Crystal record: RuAuP (F-43m)

This crystal was modelled from RuPtP (F-43m) by replacing Pt by Au.

The geometry is from r2SCAN (VASP, 500 eV cutoff) under symmetry constraints. Single-point runs followed with the hybrid HSE06 (VASP) and RPA@r2SCAN (VASP). Values from PBEsol (GPAW) follow a separate relaxation.

Computing times, on virtual CPUs of a shared Intel Xeon server
Method | k-points | One run
r2SCAN (VASP) | 12×12×12 | not given
r2SCAN (GPAW) | 12×12×12 | 83 s on 2 CPUs
PBEsol (GPAW) | 12×12×12 | 40 s on 2 CPUs
SCAN (GPAW) | 12×12×12 | 2 min on 2 CPUs
MS1 (VASP) | 12×12×12 | not given
HSE06 (VASP) | 10×10×10 | not given
RPA@r2SCAN (VASP) | n/a | not given
PBEsol+DMFT (w2dynamics) | 18×18×18 | not given
One run is the wall time to compute the 3-atom cell from scratch, at fixed geometry with those k-points, plus any analysis of its bands, orbitals and charges, which differs between methods. HSE06 (VASP) takes its exact exchange from every second k-point along each axis. The RPA's time for a cell covers about twenty starts of its program, on the primitive cell and several k-meshes, which count as one run. DMFT's k-points and times are for primitive cells, which can have fewer atoms, and one run covers its bands and all the iterations of its loop.

The formation energy's elemental references include orthorhombic P. The RPA's numerical error is about 5 meV per atom in a crystal with a clear gap and 15 in one without, or at times three times that, so it doesn't resolve smaller differences. HSE06 tends to make a metal's bands too wide and its moments too large, so a GGA is often nearer to measurement. The density of states is a broadened average over interpolated bands, and can be 20% or more from the value at the Fermi level itself.

data_RuAuP
_symmetry_space_group_name_H-M 'F-43m'
_symmetry_Int_Tables_number 216
_cell_length_a 5.698
_cell_length_b 5.698
_cell_length_c 5.698
_cell_angle_alpha 90
_cell_angle_beta 90
_cell_angle_gamma 90
loop_
_atom_site_label
_atom_site_fract_x
_atom_site_fract_y
_atom_site_fract_z
P1 0.25 0.25 0.25
Ru1 0 0 0
Au1 0 0 0.5

At 0 K, PBEsol finds no imaginary vibration at the zone centre. In r2SCAN it is unstable against its elements.

Property | Method and value
Formation energy (eV/atom) | r2SCAN gives 0.036, PBEsol gives 0.022, RPA@r2SCAN gives 0.146
Volume per atom (Å³) | r2SCAN gives 15.42, PBEsol gives 15.31
Bulk modulus (GPa) | r2SCAN gives 196, PBEsol gives 204
Density of states at E_F (states/eV per atom) | r2SCAN gives 0.54, HSE06 gives 0.39, PBEsol gives 0.57
Shear modulus (GPa) | r2SCAN gives 36, PBEsol gives 40
Debye temperature from elasticity (K) | r2SCAN gives 236, PBEsol gives 250
Highest phonon at Γ (cm⁻¹) | PBEsol gives 286

It has no band gap in r2SCAN, and the states at the Fermi level are mainly Ru d. It has none in HSE06 either. Dynamical mean-field theory (PBEsol+DMFT in w2dynamics; U = 4.7 eV and J = 0.62 eV on Ru d; a static U of 2 eV on P p) describes the paramagnet at 600 K. Such results depend on U and J, and some true Mott insulators stay metals. The paramagnet is a Fermi liquid. It has a mass enhancement of 1.1 and no large unscreened d moment.